Relaxed structures: CsGeBr3

In CsGeBr3, one Ge atom in 7 was replaced by Ag or Bi. All runs used one cell of 35 atoms, in which the atoms and the lattice relaxed.

Ag substituting for Ge in CsGeBr3 (R3m), 1 in 7, relaxed in PBEsol (GPAW):
{"group": "R3", "cell": {"a": 20.383, "c": 9.439}, "sites": [["Ag", "3a", 0, 0, 0.5026], ["Br", "9b", 0.0248, 0.9034, 0.3338], ["Br", "9b", 0.026, 0.406, 0.3397], ["Br", "9b", 0.0702, 0.2136, 0.0034], ["Br", "9b", 0.0726, 0.7133, 0.0014], ["Br", "9b", 0.1209, 0.0244, 0.6736], ["Br", "9b", 0.1667, 0.3338, 0.3372], ["Br", "9b", 0.1896, 0.7365, 0.6722], ["Cs", "3a", 0, 0, 0.0042], ["Cs", "9b", 0.0473, 0.8104, 0.6692], ["Cs", "9b", 0.1442, 0.4301, 0.0044], ["Ge", "9b", 0.0455, 0.8098, 0.1736], ["Ge", "9b", 0.143, 0.431, 0.4978]]}
